Relaxed structures: TiV4Si3

Films of TiV4Si3 with (101) faces were cut to different thicknesses. Each has the bulk's composition, and bare surfaces. Indices refer to the conventional cell of the ordered crystal (I4/mcm). The in-plane lattice was held at the bulk's, and all atoms relaxed.

TiV4Si3 (I4/mcm), relaxed in PBE:
{"group": "I4/mcm", "cell": {"a": 9.54, "c": 4.719}, "sites": [["Si", "4a", 0, 0, 0.25], ["Si", "8h", 0.1703, 0.3297, 0], ["Ti", "4b", 0, 0.5, 0.25], ["V", "16k", 0.0723, 0.2206, 0.5]]}

The (101) surface of TiV4Si3 (I4/mcm), 4.2 Å film, relaxed in PBE:
16
Lattice="7.1463 0 0 -0.7792 7.1037 0 0 0 16.6188" pbc="T T F"
Si 6.724 0.447 6.99
V 1.907 1.168 7.093
Si 5.465 3.814 7.14
V 0.163 5.471 7.209
Ti 2.918 3.724 7.27
Si 2.498 6.299 7.286
V 4.476 1.508 7.622
V 0.147 2.602 8.28
V 4.661 5.898 8.339
V 0.332 6.992 8.996
Si 2.311 2.201 9.333
Ti 1.891 4.776 9.349
V 4.646 3.029 9.41
V 3.681 0.229 9.526
Si 6.49 4.686 9.479
Si 6.01 0.95 9.629

The (101) surface of TiV4Si3 (I4/mcm), 6.3 Å film, relaxed in PBE:
24
Lattice="7.1463 0 0 -0.7792 7.1037 0 0 0 18.7339" pbc="T T F"
V 1.909 1.146 6.838
Si 6.697 0.383 7.039
Ti 2.796 3.68 7.062
Si 5.336 3.845 7.188
V 0.16 5.426 7.314
V 4.435 1.501 7.533
Si 2.464 6.368 7.616
V 0.214 2.662 8.002
V 4.678 5.88 8.583
Si 2.377 2.103 9.088
V 0.286 7.016 9.144
Si 6.012 1.086 9.367
Ti 2.003 4.586 9.367
V 4.605 3.145 9.59
Si -0.506 4.687 9.646
V 3.777 0.282 10.151
V 0.286 2.598 10.732
Si 3.724 5.239 11.117
V 5.817 6.667 11.201
V 3.038 2.846 11.42
Si 1.682 0.715 11.546
Si 5.239 1.69 11.695
Ti 1.015 5.276 11.672
V 5.739 4.118 11.896

The (101) surface of TiV4Si3 (I4/mcm), 8.5 Å film, relaxed in PBE:
32
Lattice="7.1463 0 0 -0.7792 7.1037 0 0 0 20.8489" pbc="T T F"
Si 6.749 0.383 7.041
V 1.954 1.091 7.003
Ti 2.822 3.62 7.086
Si 5.369 3.829 7.114
V 0.182 5.426 7.37
Si 2.563 6.309 7.491
V 4.48 1.518 7.557
V 0.208 2.677 8.067
V 4.74 5.837 8.551
Si 2.359 2.15 9.206
V 0.316 7.038 9.184
Ti 1.995 4.602 9.274
Si 6.047 1.055 9.359
V 4.628 3.158 9.5
Si 6.601 4.705 9.812
V 3.759 0.243 9.977
V 0.271 2.551 10.872
Si 3.795 5.192 11.037
V 5.769 6.74 11.349
Si 5.129 1.738 11.49
Si 1.67 0.643 11.643
Ti 1.255 5.295 11.575
V 2.935 2.859 11.665
V 5.656 4.06 12.298
V 3.821 0.117 12.782
V 6.695 1.276 13.292
Si 0.688 3.588 13.358
V 3.069 4.472 13.479
Si 5.028 6.069 13.735
V 2.076 1.703 13.846
Si 4.427 2.411 13.808
Ti 0.429 6.277 13.763

The (101) surface of TiV4Si3 (I4/mcm), 10.6 Å film, relaxed in PBE:
40
Lattice="7.1463 0 0 -0.7792 7.1037 0 0 0 22.964" pbc="T T F"
Si 6.738 0.374 7.036
V 1.939 1.103 6.965
Ti 2.826 3.634 7.074
Si 5.372 3.83 7.139
V 0.182 5.435 7.358
Si 2.543 6.322 7.502
V 4.465 1.518 7.552
V 0.205 2.657 8.055
V 4.715 5.84 8.552
Si 2.377 2.143 9.16
V 0.323 7.03 9.19
Si 6.036 1.024 9.345
Ti 2.026 4.602 9.281
V 4.624 3.14 9.534
Si 6.601 4.687 9.734
V 3.738 0.226 10.014
V 0.295 2.539 10.784
Si 3.758 5.196 11.133
V 5.751 6.704 11.36
Si 5.153 1.696 11.482
Ti 1.234 5.296 11.482
V 2.92 2.836 11.604
Si 1.638 0.691 11.831
V 5.742 4.063 12.18
V 3.847 0.129 12.95
Si 0.822 3.461 13.23
V 6.646 1.327 13.43
Si 4.389 2.5 13.618
Ti 0.458 6.008 13.683
V 3.057 4.579 13.774
Si 5.121 6.089 13.803
V 2.174 1.712 14.412
V 5.869 3.986 14.909
V 5.052 0.992 15.412
Si 2.111 6.71 15.462
V 1.487 4.266 15.606
Si 0.104 2.145 15.825
Si 3.667 3.127 15.928
Ti -0.591 6.697 15.89
V 4.135 5.54 15.999
